ZrW3Si2 (Fmm2)

This crystal was built from ZrTa3Si2 (Fmm2) by replacing Ta by W.

How was it computed?
r2SCAN: meta-GGA DFT (VASP), gave the structure
HSE06: hybrid DFT (VASP), at the r2SCAN geometry
PBEsol: plane-wave DFT (VASP), relaxed for itself
MACE-MPA-0: machine-learned potential, relaxed for itself

Computing times, on virtual CPUs of a shared Intel Xeon server
Method | k-points | One run
r2SCAN (VASP) | 10×10×10 | not given
r2SCAN (GPAW) | 10×10×10 | 7.1 min on 8 CPUs
PBEsol (VASP) | 10×10×10 | not given
SCAN (VASP) | 10×10×10 | not given
HSE06 (VASP) | 8×8×8 | not given
MACE-MPA-0 | n/a | under 1 s on 1 CPU
One run is the wall time to compute the 6-atom cell from scratch, at fixed geometry with those k-points, plus any analysis of its bands, orbitals and charges, which differs between methods. HSE06 (VASP) takes its exact exchange from every second k-point along each axis.

HSE06 tends to make a metal's bands too wide and its moments too large, so a GGA is often nearer to measurement. The density of states is a broadened average over interpolated bands, and can be 20% or more from the value at the Fermi level itself.

Where are the atoms?
The crystal is orthorhombic, Fmm2 (No. 42), with a = 5.043 Å, b = 8.662 Å, c = 8.492 Å. Its sites are Si 8b (1/4, 1/4, 0.404); Zr 4a (0, 0, 0.005); W 4a (0, 0, 0.334), 8c (0, 0.338, 0.155).

What does the calculation predict?
Property | Method and value
Formation energy (eV/atom) | r2SCAN gives −0.249, PBEsol gives −0.302, MACE-MPA-0 gives −0.317
Volume per atom (Å³) | r2SCAN gives 15.46, PBEsol gives 15.26, MACE-MPA-0 gives 15.32
Bulk modulus (GPa) | MACE-MPA-0 gives 267
Density of states at E_F (states/eV per atom) | r2SCAN gives 0.73, HSE06 gives 0.54, PBEsol gives 0.77

It has no band gap in r2SCAN, and the states at the Fermi level are mainly W d. It has none in HSE06 either.

What is known of its stability?
At 0 K, MACE-MPA-0 finds no imaginary vibration in a supercell of 48 atoms.